Relaxed structures from a DFT study of interstitial Ta in HfO2 (P21/c)

They can include metastable forms and reference structures, such as a clean host or a free molecule. Learned potentials proposed many of the starting structures, and made any amorphous part.

A periodic cell (Hf24O48Ta, charge +1), relaxed in r2SCAN:
73
Lattice="5.9776 -5.1817 -5.2301 5.9776 5.1817 -5.2301 3.3847 0 10.4407" pbc="T T T"
O 8.451 0.897 -7.092
Hf 10.141 -0.194 -6.799
Hf 7.289 -2.788 -6.353
Hf 7.294 2.41 -6.362
O 9.016 -1.712 -6.072
O 10.821 1.189 -5.373
O 11.32 -1.276 -5.15
O 6.217 -1.231 -5.114
O 6.224 3.938 -5.148
O 8.05 -3.44 -4.464
O 8.037 1.736 -4.502
Hf 9.732 2.805 -4.165
Hf 9.727 -2.316 -4.145
Hf 6.869 0.277 -3.781
Hf 11.998 0.203 -3.738
O 8.619 -0.796 -3.477
O 5.296 -3.739 -2.779
O 5.326 1.398 -2.768
O 10.467 1.369 -2.787
O 10.972 -1.322 -2.557
O 5.744 3.931 -2.558
O 6.013 -1.139 -2.277
O 7.744 1.096 -1.952
O 12.743 0.883 -1.859
O 7.553 -4.395 -1.845
O 2.505 0.899 -1.826
Hf 9.429 -0.156 -1.597
Hf 14.446 -0.21 -1.576
Hf 4.185 -0.207 -1.545
Hf 6.417 -2.929 -1.106
Hf 6.418 2.53 -1.132
O 8.237 -1.851 -0.979
O 3.046 -1.721 -0.839
O 8.141 3.526 -0.791
Ta 6.945 -0.165 -0.496
O 10.056 1.309 -0.168
O 5.023 1.164 -0.11
O 10.485 -1.241 0.086
O 5.344 -1.379 0.174
O 7.21 -3.495 0.75
O 7.263 1.652 0.708
O 12.314 1.741 0.74
Hf 8.895 -2.372 1.036
Hf 8.92 2.816 1.043
Hf 0.901 0.228 1.476
Hf 11.102 0.243 1.467
O 7.603 -0.847 1.615
Hf 5.825 0.251 1.749
O 2.604 -0.856 1.778
O 12.804 -0.843 1.755
O 7.733 4.293 1.784
O 9.526 1.349 2.448
O 9.565 -3.82 2.459
O 4.299 1.433 2.563
O 9.97 -1.296 2.673
O 10.061 3.873 2.69
O 4.844 -1.308 2.772
O 6.741 0.93 3.446
Hf 3.314 -0.181 3.73
Hf 8.469 -0.154 3.651
Hf 5.586 -2.79 4.082
Hf 5.541 2.449 4.161
O 7.314 -1.701 4.316
O 7.287 3.493 4.398
O 9.107 1.27 5.048
O 9.121 -3.907 5.053
O 4 1.269 5.131
O 4.514 -1.232 5.336
O 6.314 1.753 6.025
Hf 8.007 -2.388 6.202
Hf 8.022 2.846 6.274
Hf 5.155 0.237 6.724
O 6.959 -0.844 6.995

A periodic cell (Hf24O48Ta, charge +1), relaxed in r2SCAN:
73
Lattice="5.9776 -5.1817 -5.2301 5.9776 5.1817 -5.2301 3.3847 0 10.4407" pbc="T T T"
O 8.485 0.897 -7.059
Hf 10.201 -0.176 -6.784
Hf 7.311 2.394 -6.353
O 8.912 -1.751 -6.185
Hf 7.07 -2.83 -6.092
O 10.856 1.252 -5.355
O 6.302 3.961 -5.178
O 6.131 -1.264 -5.061
O 11.258 -1.279 -5.15
O 8.012 -3.484 -4.396
O 8.037 1.736 -4.447
Hf 9.759 -2.425 -4.167
Hf 9.751 2.812 -4.169
Hf 6.864 0.221 -3.741
Hf 11.963 0.211 -3.727
O 8.579 -0.881 -3.509
O 5.329 1.319 -2.769
O 10.385 1.331 -2.774
O 5.294 -3.817 -2.668
O 10.864 -1.363 -2.493
O 5.78 -1.32 -2.481
O 5.807 3.863 -2.521
O 7.599 0.857 -1.856
O 2.474 0.974 -1.913
O 7.616 -4.314 -1.805
O 12.651 0.808 -1.802
Hf 4.223 -0.227 -1.56
Hf 9.28 -0.199 -1.625
Hf 14.387 -0.24 -1.535
Hf 6.474 -2.801 -1.068
Hf 6.397 2.361 -1.128
O 3.042 -1.69 -0.819
O 8.274 -1.739 -0.793
O 8.102 3.437 -0.841
O 9.959 1.141 -0.16
O 4.81 1.251 -0.161
O 5.369 -1.266 0.094
O 10.747 -1.465 0.349
O 7.134 1.689 0.75
O 7.191 -3.485 0.805
O 12.188 1.847 0.8
Hf 8.961 -2.439 1.118
Hf 8.827 2.783 1.052
Hf 6.013 0.17 1.494
Hf 11.092 0.32 1.494
O 12.929 -0.645 1.632
Hf 0.85 0.188 1.573
O 2.594 -0.88 1.797
O 7.76 -0.891 1.788
O 7.676 4.274 1.785
Ta 11.843 -2.447 2.197
O 4.433 1.315 2.452
O 9.506 1.372 2.471
O 9.399 -3.902 2.613
O 4.919 -1.348 2.696
O 10.003 3.839 2.678
O 10.083 -1.263 2.772
O 6.736 0.834 3.366
Hf 3.327 -0.256 3.67
Hf 8.436 -0.218 3.664
Hf 5.56 -2.815 4.102
Hf 5.566 2.325 4.079
O 7.289 -1.754 4.39
O 7.313 3.36 4.369
O 4.004 1.192 5.084
O 9.165 1.241 5.052
O 8.967 -3.995 5.221
O 4.416 -1.329 5.281
O 6.439 1.482 5.932
Hf 8.182 2.802 6.193
Hf 7.953 -2.377 6.359
Hf 5.027 0.103 6.711
O 6.794 -0.897 7.062

A periodic cell (Hf24O48Ta, charge +1, atomic moments summing to 1.6 μB), relaxed in r2SCAN:
73
Lattice="5.9776 -5.1817 -5.2301 5.9776 5.1817 -5.2301 3.3847 0 10.4407" pbc="T T T"
O 8.454 0.912 -7.104
Hf 10.14 -0.194 -6.797
Hf 7.315 2.42 -6.362
Hf 7.288 -2.788 -6.337
O 8.983 -1.678 -6.066
O 10.821 1.229 -5.383
O 11.313 -1.243 -5.173
O 6.227 3.944 -5.154
O 6.2 -1.222 -5.103
O 8.045 1.758 -4.496
O 7.987 -3.399 -4.425
Hf 9.725 -2.341 -4.156
Hf 9.738 2.827 -4.18
Hf 12.01 0.2 -3.762
Hf 6.884 0.279 -3.766
O 8.621 -0.773 -3.48
O 5.296 -3.729 -2.779
O 5.308 1.393 -2.765
O 10.487 1.369 -2.81
O 10.995 -1.348 -2.582
O 5.732 3.916 -2.563
O 6.056 -1.112 -2.252
O 12.739 0.866 -1.86
O 7.773 1.098 -1.939
O 7.537 -4.406 -1.824
O 2.502 0.903 -1.822
Hf 9.495 -0.157 -1.666
Hf 14.446 -0.218 -1.575
Hf 4.234 -0.138 -1.513
Hf 6.416 -2.919 -1.117
Hf 6.349 2.465 -1.127
O 8.282 -1.907 -0.953
O 3.068 -1.687 -0.837
O 8.105 3.492 -0.792
Ta 7.153 -0.206 -0.434
O 10.053 1.3 -0.18
O 4.72 1.321 -0.038
O 10.5 -1.258 0.082
O 5.361 -1.294 0.158
O 7.178 1.619 0.685
O 12.31 1.739 0.732
O 7.202 -3.477 0.762
Hf 8.912 2.813 1.026
Hf 8.934 -2.421 1.055
Hf 0.886 0.229 1.482
Hf 11.103 0.239 1.459
O 7.66 -0.836 1.606
Hf 5.793 0.257 1.704
O 2.605 -0.842 1.782
O 12.804 -0.842 1.751
O 7.736 4.282 1.772
O 9.514 1.343 2.429
O 9.567 -3.845 2.468
O 4.299 1.416 2.588
O 9.98 -1.309 2.681
O 10.06 3.861 2.682
O 4.855 -1.312 2.76
O 6.734 0.905 3.418
Hf 3.293 -0.212 3.736
Hf 8.478 -0.151 3.652
Hf 5.595 -2.795 4.077
Hf 5.547 2.418 4.16
O 7.307 -1.696 4.313
O 7.289 3.477 4.389
O 9.123 1.28 5.042
O 9.101 -3.914 5.051
O 4.01 1.236 5.146
O 4.497 -1.256 5.335
O 6.326 1.733 6.017
Hf 8.002 -2.381 6.203
Hf 8.024 2.848 6.264
Hf 5.175 0.214 6.739
O 6.971 -0.848 7.023

A periodic cell (Hf48O96Ta, charge +3, atomic moments summing to 1.6 μB), relaxed in r2SCAN:
145
Lattice="-4.249 10.3634 -5.2171 -4.249 -10.3634 -5.2171 -6.8419 0 10.4537" pbc="T T T"
Hf -7.622 0.194 -8.906
O -8.688 -1.322 -7.703
O -6.845 -4.275 -7.058
O -6.878 0.88 -7.026
Hf -10.252 -0.197 -6.726
Hf -8.049 -2.791 -6.303
Hf -8.038 2.378 -6.258
O -6.309 3.488 -6.075
O -6.302 -6.895 -5.981
O -6.299 -1.732 -6.015
O -4.516 -9.176 -5.328
O -4.507 1.245 -5.346
O -9.609 1.265 -5.305
O -4.488 6.421 -5.345
O -9.089 -1.25 -5.098
O -7.258 -3.491 -4.427
O -7.282 1.736 -4.407
O -7.292 6.94 -4.388
Hf -5.622 -7.578 -4.084
Hf -10.664 -2.374 -4.121
Hf -5.635 -2.317 -4.107
Hf -5.556 2.813 -4.144
Hf -5.569 8.003 -4.111
Hf -8.472 -4.966 -3.684
Hf -8.487 0.235 -3.69
Hf -3.373 0.213 -3.681
Hf -8.413 5.399 -3.71
Hf -3.354 5.403 -3.719
O -6.749 -6.049 -3.363
O -11.843 -0.869 -3.415
O -6.758 -0.854 -3.408
O -6.699 4.332 -3.434
Hf -3.566 -4.955 -3.342
O -4.918 -9.004 -2.705
O -10.038 -3.843 -2.72
O -10.044 1.334 -2.699
O -4.927 1.353 -2.724
O -4.894 6.522 -2.736
O -5.029 -3.748 -2.638
O -9.536 -1.328 -2.49
O -4.45 -1.287 -2.479
O -9.466 3.825 -2.498
O -4.393 3.857 -2.499
O -4.509 -6.486 -2.376
O -7.763 -4.305 -1.782
O -12.841 0.801 -1.796
O -7.727 0.871 -1.806
O -2.595 0.903 -1.839
O -7.707 6.037 -1.791
O -2.602 -4.253 -1.741
Hf -11.095 -0.23 -1.517
Hf -6.019 -0.187 -1.502
Hf -5.985 4.966 -1.52
Hf -6.105 -5.389 -1.419
Hf -8.904 -2.785 -1.077
Hf -8.866 2.372 -1.072
Hf -3.794 2.376 -1.088
Hf -8.844 7.583 -1.082
Hf -3.832 -2.727 -1.012
O -12.285 -1.734 -0.809
O -7.171 -1.714 -0.793
O -2.098 -1.688 -0.767
O -7.15 3.456 -0.807
O -7.149 8.656 -0.795
O -7.227 -6.893 -0.745
O -10.454 -3.926 -0.114
O -5.353 -3.918 -0.077
O -10.467 1.269 -0.098
O -5.345 1.263 -0.111
O -5.333 6.444 -0.119
O -10.397 6.474 -0.123
O -9.983 -1.252 0.122
O -4.874 -1.244 0.136
O -9.97 3.929 0.105
O -4.852 3.928 0.129
O -10.019 -6.45 0.21
O -4.897 -6.439 0.156
O -8.169 -8.645 0.83
O -13.25 -3.491 0.794
O -8.145 -3.459 0.814
O -13.239 1.661 0.796
O -8.14 1.727 0.807
O -3.046 1.713 0.801
O -8.126 6.917 0.815
Hf -6.453 -7.56 1.123
Hf -11.563 -2.367 1.084
Hf -6.44 -2.369 1.098
Hf -11.512 2.76 1.087
Hf -6.428 2.819 1.099
Hf -9.324 -4.937 1.497
Hf -9.313 0.227 1.52
Hf -4.214 0.222 1.547
Hf -9.306 5.417 1.513
O -12.797 4.357 1.634
O -7.578 -6.014 1.841
O -12.757 -0.893 1.829
O -7.621 -0.877 1.814
O -2.493 -0.854 1.825
O -7.609 4.321 1.802
O -10.845 -3.78 2.5
O -5.733 -3.844 2.496
O -10.908 1.346 2.493
O -5.783 1.34 2.501
O -10.904 6.522 2.491
O -10.432 -1.254 2.719
O -5.303 -1.328 2.73
O -10.479 3.849 2.698
O -5.308 3.855 2.762
O -10.19 -6.287 3.096
O -8.487 -4.187 3.401
O -8.587 0.887 3.398
O -3.473 0.891 3.429
O -8.6 6.041 3.411
Hf -6.65 -5.352 3.637
Hf -12.078 -5.395 3.706
Hf -12.031 -0.187 3.694
Hf -6.862 -0.198 3.681
Hf -11.944 4.997 3.711
Hf -6.88 4.979 3.7
Hf -9.805 -8.179 4.149
Hf -9.8 -2.611 4.109
Hf -9.796 2.361 4.105
Hf -9.754 7.564 4.138
Hf -4.665 2.369 4.155
O -8.031 -6.975 4.367
O -8.061 -1.669 4.438
O -8.067 3.448 4.386
Ta -9.19 -5.375 4.862
O -11.14 -4.072 5.107
O -6.23 1.25 5.103
O -5.726 -1.251 5.332
O -10.831 3.928 5.324
O -10.843 9.07 5.348
O -10.853 -1.285 5.353
O -10.79 -6.571 5.503
O -8.937 -3.583 5.949
O -9.041 1.687 5.981
Hf -7.37 2.744 6.219
Hf -7.271 -2.366 6.296
Hf -5.06 0.196 6.736
O -8.517 -0.925 7.042
O -8.389 4.294 7.057
O -6.642 1.409 7.709
O -6.181 -1.32 7.943
Hf -7.775 -0.26 8.92

A periodic cell (Hf48O96Ta, charge +1), relaxed in r2SCAN:
145
Lattice="-4.249 10.3634 -5.2171 -4.249 -10.3634 -5.2171 -6.8419 0 10.4537" pbc="T T T"
Hf -7.6 0.215 -8.908
O -8.691 -1.329 -7.685
O -6.855 -4.3 -7.007
O -6.896 0.867 -7.007
Hf -10.26 -0.208 -6.743
Hf -8.039 -2.81 -6.286
Hf -8.031 2.396 -6.311
O -6.282 -6.895 -6.022
O -6.348 -1.72 -5.98
O -6.301 3.472 -6.026
O -4.461 -9.105 -5.344
O -4.492 -3.918 -5.315
O -9.585 1.258 -5.34
O -4.49 1.257 -5.29
O -4.486 6.439 -5.338
O -9.146 -1.261 -5.04
O -7.305 -3.456 -4.385
O -7.275 1.737 -4.441
O -7.275 6.903 -4.421
Hf -10.729 -2.421 -4.188
Hf -5.547 -7.556 -4.136
Hf -5.583 -2.367 -4.094
Hf -5.572 2.815 -4.119
Hf -5.57 7.995 -4.132
Hf -8.445 -4.986 -3.697
Hf -3.36 -4.95 -3.698
Hf -3.329 0.215 -3.693
Hf -8.447 0.259 -3.734
Hf -8.463 5.416 -3.704
Hf -3.35 5.399 -3.677
O -6.724 -6.054 -3.427
O -11.783 -0.897 -3.372
O -6.711 -0.81 -3.423
O -6.758 4.309 -3.406
O -4.922 -9.025 -2.731
O -4.929 -3.858 -2.713
O -10.027 -3.793 -2.725
O -10.002 1.376 -2.718
O -4.863 1.358 -2.722
O -4.912 6.527 -2.725
O -4.417 -6.511 -2.501
O -4.364 -1.362 -2.511
O -9.568 3.912 -2.507
O -4.439 3.865 -2.488
O -9.334 -1.175 -2.229
O -7.591 1.083 -1.895
O -7.738 -4.421 -1.794
O -2.608 -4.304 -1.817
O -12.807 0.891 -1.806
O -2.583 0.859 -1.793
O -7.723 6.083 -1.829
Hf -5.887 -0.178 -1.552
Hf -5.985 -5.415 -1.523
Hf -11.144 -0.232 -1.486
Hf -5.998 4.99 -1.534
Hf -8.907 -2.967 -1.06
Hf -3.777 -2.802 -1.086
Hf -3.742 2.393 -1.089
Hf -8.906 2.526 -1.087
Hf -8.928 7.56 -1.119
O -7.104 -1.872 -0.942
O -7.164 -6.931 -0.81
O -12.307 -1.72 -0.757
O -2.043 -1.727 -0.815
O -7.191 3.55 -0.762
O -7.198 8.642 -0.821
Ta -8.39 -0.186 -0.459
O -10.497 -4.014 -0.084
O -5.348 -3.927 -0.111
O -10.314 1.164 -0.052
O -5.269 1.303 -0.119
O -10.473 6.444 -0.124
O -5.36 6.44 -0.119
O -9.968 -6.489 0.132
O -4.866 -6.439 0.115
O -4.833 -1.256 0.114
O -9.985 3.932 0.132
O -4.847 3.937 0.112
O -9.995 -1.393 0.231
O -8.068 1.639 0.745
O -8.134 -8.675 0.798
O -13.28 -3.476 0.818
O -8.136 -3.511 0.801
O -13.237 1.703 0.814
O -3 1.726 0.809
O -8.16 6.88 0.764
Hf -6.44 -7.554 1.089
Hf -11.591 -2.393 1.133
Hf -6.43 -2.372 1.051
Hf -11.571 2.842 1.123
Hf -6.412 2.81 1.075
Hf -9.351 -4.989 1.541
Hf -4.201 0.234 1.504
Hf -9.335 5.401 1.543
O -7.732 -0.859 1.658
O -7.637 -6.073 1.818
O -2.496 -0.867 1.8
Hf -9.514 0.232 1.813
O -12.721 4.323 1.816
O -7.638 4.274 1.828
O -12.739 -0.873 1.862
O -10.897 -3.837 2.525
O -5.796 -3.819 2.476
O -5.79 1.334 2.491
O -10.898 6.532 2.498
O -11.02 1.43 2.617
O -10.412 -6.514 2.744
O -5.366 -1.317 2.693
O -5.311 3.848 2.728
O -10.381 9.031 2.733
O -10.493 -1.323 2.836
O -10.41 3.888 2.753
O -8.602 -4.308 3.424
O -3.479 0.86 3.406
O -8.571 6.076 3.402
O -8.578 0.932 3.488
Hf -11.973 -5.387 3.721
Hf -6.898 -5.373 3.689
Hf -6.855 -0.183 3.696
Hf -6.893 4.927 3.706
Hf -11.992 4.988 3.717
Hf -12.054 -0.208 3.794
Hf -9.752 -7.987 4.145
Hf -4.64 2.371 4.137
Hf -9.766 7.554 4.144
Hf -9.77 -2.804 4.175
Hf -9.801 2.431 4.213
O -8.02 -6.912 4.429
O -8.041 -1.699 4.386
O -8.066 3.488 4.465
O -6.215 1.235 5.106
O -10.814 -6.43 5.347
O -5.717 -1.253 5.326
O -10.864 -1.257 5.38
O -10.85 3.933 5.368
O -10.837 9.107 5.358
O -9.007 -3.449 6.035
O -9.019 1.745 6.066
Hf -7.286 -2.364 6.302
Hf -7.297 2.808 6.335
Hf -5.059 0.209 6.751
O -8.437 -0.854 7.02
O -8.47 4.318 7.056
O -6.612 1.331 7.715
Hf -7.715 -0.22 8.926

A periodic cell (Hf48O96Ta, charge -1), relaxed in r2SCAN:
145
Lattice="-4.249 10.3634 -5.2171 -4.249 -10.3634 -5.2171 -6.8419 0 10.4537" pbc="T T T"
Hf -7.792 0.187 -8.884
O -8.779 -1.374 -7.702
O -6.839 -4.303 -7.043
O -6.935 0.808 -6.987
Hf -10.282 -0.204 -6.74
Hf -8.032 -2.816 -6.33
Hf -8.028 2.378 -6.335
O -6.29 3.461 -6.067
O -6.328 -1.742 -6.01
O -4.466 1.269 -5.4
O -4.622 -9.071 -5.319
O -4.489 -3.91 -5.338
O -9.587 1.251 -5.345
O -4.478 6.441 -5.339
O -9.11 -1.253 -5.162
O -7.304 -3.462 -4.415
O -7.259 1.748 -4.444
O -7.325 6.891 -4.416
Hf -10.639 -2.413 -4.189
Hf -5.549 2.823 -4.159
Hf -5.572 -7.552 -4.143
Hf -5.571 -2.386 -4.139
Hf -5.63 7.97 -4.124
Hf -8.399 0.216 -3.777
Hf -8.456 -4.994 -3.703
Hf -3.357 -4.942 -3.701
Hf -3.344 0.213 -3.703
Hf -8.479 5.383 -3.702
Hf -3.313 5.423 -3.714
O -11.833 -0.914 -3.451
O -6.692 -0.839 -3.463
O -6.741 -6.053 -3.428
O -6.743 4.31 -3.438
O -9.945 1.337 -2.804
O -4.906 1.338 -2.761
O -5.05 -8.965 -2.675
O -10.041 -3.888 -2.746
O -4.929 -3.846 -2.728
O -4.911 6.492 -2.744
O -9.397 -1.428 -2.642
O -4.404 -6.492 -2.516
O -4.424 -1.336 -2.505
O -9.544 3.844 -2.506
O -4.432 3.846 -2.505
O -7.706 -4.377 -1.823
O -2.625 -4.307 -1.787
O -7.705 0.851 -1.839
O -2.615 0.871 -1.81
O -7.721 6.051 -1.818
Hf -10.884 -0.24 -1.723
O -12.675 0.897 -1.723
Hf -5.999 4.96 -1.55
Hf -5.994 -5.419 -1.535
Hf -5.997 -0.225 -1.539
Hf -8.863 -2.849 -1.131
Hf -3.812 -2.806 -1.088
Hf -8.869 2.369 -1.099
Hf -3.782 2.378 -1.091
Hf -8.907 7.562 -1.098
O -7.096 -1.792 -0.869
O -7.181 -6.927 -0.809
O -2.121 -1.723 -0.82
O -7.172 3.461 -0.819
O -2.087 3.483 -0.82
O -7.186 8.627 -0.826
O -12.281 -1.597 -0.742
O -10.472 1.338 -0.202
O -10.438 -3.957 -0.114
O -5.36 -3.956 -0.117
O -5.369 1.253 -0.135
O -5.345 6.431 -0.145
O -9.702 -1.338 -0.036
O -9.968 -6.457 0.136
O -4.863 -6.457 0.1
O -4.868 -1.254 0.126
O -4.884 3.921 0.109
O -9.941 4.011 0.095
Ta -12.265 0.286 0.415
O -8.149 -8.663 0.826
O -13.22 -3.469 0.782
O -8.121 -3.513 0.783
O -8.18 1.708 0.777
O -3.081 1.747 0.811
O -8.134 6.888 0.778
O -13.419 2 1.02
Hf -6.432 -7.558 1.068
Hf -6.451 -2.377 1.072
Hf -11.435 -2.349 1.057
Hf -6.473 2.794 1.076
Hf -11.545 2.963 1.078
Hf -9.431 0.141 1.445
Hf -9.312 -4.974 1.537
Hf -4.237 0.228 1.516
Hf -9.309 5.44 1.531
O -7.601 -6.066 1.815
O -7.644 -0.91 1.805
O -2.527 -0.847 1.787
O -7.628 4.3 1.824
O -12.668 4.476 1.801
O -12.916 -1.04 1.904
O -11.146 1.209 2.271
O -10.854 -3.869 2.523
O -5.779 -3.846 2.49
O -5.825 1.334 2.488
O -10.871 6.542 2.519
O -10.404 -6.549 2.748
O -10.41 -1.35 2.749
O -5.333 -1.327 2.735
O -10.405 3.811 2.74
O -5.308 3.829 2.73
O -10.379 9.048 2.756
O -8.552 -4.288 3.419
O -3.526 0.849 3.429
O -8.676 0.885 3.365
O -8.552 6.104 3.413
Hf -11.964 -5.401 3.699
Hf -6.849 -5.384 3.69
Hf -12.031 -0.242 3.712
Hf -6.92 -0.205 3.665
Hf -11.983 5 3.713
Hf -6.858 4.969 3.702
Hf -9.76 -2.809 4.141
Hf -4.666 2.364 4.141
Hf -9.774 -8.018 4.217
Hf -9.718 2.398 4.168
Hf -9.749 7.59 4.186
O -8.054 -6.863 4.428
O -8.056 -1.691 4.436
O -8.032 3.47 4.45
O -6.229 -3.88 5.108
O -6.234 1.252 5.117
O -10.86 -6.402 5.33
O -10.863 -1.245 5.342
O -10.826 3.941 5.346
O -5.727 -1.238 5.352
O -10.988 9.045 5.361
O -9.034 -3.411 6.047
O -9.001 1.723 6.043
Hf -7.296 -2.359 6.319
Hf -7.265 2.796 6.346
Hf -5.062 0.19 6.766
O -8.457 -0.853 7.046
O -8.456 4.303 7.032
O -6.594 1.306 7.761
Hf -7.736 -0.224 8.955

A periodic cell (Hf48O96Ta, charge +5), relaxed in r2SCAN:
145
Lattice="-4.249 10.3634 -5.2171 -4.249 -10.3634 -5.2171 -6.8419 0 10.4537" pbc="T T T"
Hf -7.683 -0.003 -8.954
Ta -7.03 2.799 -8.113
O -8.982 1.487 -7.962
O -8.704 -1.299 -7.703
O -6.902 -4.284 -7.061
O -6.816 1.084 -7.102
Hf -10.358 -0.297 -6.715
Hf -8.068 -2.803 -6.274
O -6.362 3.373 -6.256
O -6.227 -6.904 -6.009
O -6.37 -1.649 -6.013
Hf -8.335 2.334 -5.816
O -4.411 -9.18 -5.334
O -4.493 -4.003 -5.341
O -4.513 1.252 -5.339
O -4.498 6.433 -5.329
O -9.746 1.135 -5.219
O -9.133 -1.307 -5.082
O -9.201 3.884 -4.952
O -7.282 -3.495 -4.434
O -7.311 6.878 -4.415
O -7.292 1.653 -4.325
Hf -5.709 -7.587 -4.152
Hf -10.705 -2.409 -4.098
Hf -5.618 -2.343 -4.138
Hf -5.513 2.766 -4.099
Hf -5.637 7.954 -4.142
Hf -8.485 -4.974 -3.686
Hf -3.416 -4.77 -3.709
Hf -3.346 0.195 -3.694
Hf -3.386 5.419 -3.723
Hf -8.52 0.088 -3.577
Hf -8.471 5.398 -3.628
O -6.748 4.271 -3.477
O -6.702 -6.055 -3.357
O -11.862 -0.872 -3.388
O -6.775 -0.913 -3.369
O -10.026 -3.861 -2.705
O -4.94 -3.831 -2.718
O -10.034 1.322 -2.674
O -4.923 1.334 -2.718
O -4.949 6.528 -2.723
O -9.565 -1.359 -2.459
O -4.44 -1.337 -2.495
O -4.421 3.837 -2.514
O -9.589 3.844 -2.446
O -4.33 -6.486 -2.281
O -7.742 -4.323 -1.783
O -2.571 -4.29 -1.849
O -7.719 0.808 -1.763
O -12.836 0.879 -1.751
O -2.602 0.881 -1.818
O -7.72 6.027 -1.787
Hf -6.095 -5.377 -1.455
Hf -5.994 -0.256 -1.487
Hf -11.136 -0.228 -1.507
Hf -5.988 4.962 -1.526
Hf -3.8 -2.804 -1.07
Hf -8.812 2.369 -1.118
Hf -3.801 2.355 -1.103
Hf -8.933 7.533 -1.068
Hf -8.912 -2.816 -1.039
O -7.181 -1.753 -0.779
O -12.315 -1.708 -0.776
O -2.099 -1.721 -0.798
O -7.112 3.425 -0.831
O -7.202 8.607 -0.792
O -7.177 -6.93 -0.735
O -12.249 3.442 -0.732
O -5.353 -3.966 -0.09
O -10.487 -3.922 -0.086
O -5.343 1.237 -0.113
O -10.415 1.253 -0.117
O -10.486 6.43 -0.073
O -5.364 6.413 -0.101
O -9.994 -1.257 0.135
O -4.873 -1.29 0.13
O -4.822 3.911 0.121
O -9.854 3.958 0.096
O -10 -6.445 0.165
O -8.164 -3.487 0.832
O -13.288 -3.447 0.82
O -8.162 1.749 0.827
O -3.055 1.668 0.776
O -8.166 6.913 0.818
O -8.225 -8.649 0.856
O -13.191 1.708 0.895
Hf -11.215 2.775 0.971
Hf -11.561 -2.373 1.09
Hf -6.449 -2.4 1.107
Hf -6.418 2.801 1.102
Hf -6.591 -7.565 1.236
Hf -9.278 0.188 1.54
Hf -4.263 0.184 1.535
Hf -9.371 -4.949 1.555
Hf -9.273 5.409 1.558
O -12.754 -0.853 1.839
O -7.597 -0.882 1.817
O -2.502 -0.867 1.817
O -12.703 4.222 1.82
O -7.571 4.321 1.81
O -7.687 -6.053 1.881
O -5.8 -3.858 2.531
O -10.927 -3.825 2.51
O -5.787 1.325 2.506
O -10.883 1.354 2.495
O -10.909 6.496 2.523
O -10.435 -1.317 2.741
O -5.293 -1.345 2.739
O -10.389 3.863 2.702
O -10.42 9.017 2.739
O -10.459 -6.5 2.844
O -5.278 3.837 2.75
O -8.61 -4.304 3.442
O -8.596 0.846 3.433
O -3.463 0.89 3.412
O -8.574 6.048 3.435
Hf -12.072 -5.329 3.611
Hf -6.887 -5.371 3.723
Hf -11.949 -0.219 3.714
Hf -6.866 -0.22 3.717
Hf -11.909 5.045 3.727
Hf -6.857 4.953 3.722
Hf -9.767 -7.999 4.118
Hf -9.751 -2.788 4.13
Hf -9.739 2.364 4.137
Hf -9.743 7.551 4.14
Hf -4.677 2.366 4.157
O -8.043 -1.727 4.425
O -8.047 3.449 4.418
O -6.242 1.245 5.119
O -10.868 -1.276 5.338
O -5.732 -1.269 5.346
O -10.924 3.926 5.314
O -10.883 9.024 5.331
O -10.636 -6.679 5.775
O -9.014 -3.445 6.026
O -9.051 1.731 6.034
Hf -7.281 -2.367 6.314
Hf -7.322 2.789 6.316
Hf -5.109 0.185 6.766
O -8.478 -0.873 7.026
O -8.502 4.334 6.996
O -6.649 1.338 7.729
Hf -7.755 -0.234 8.909
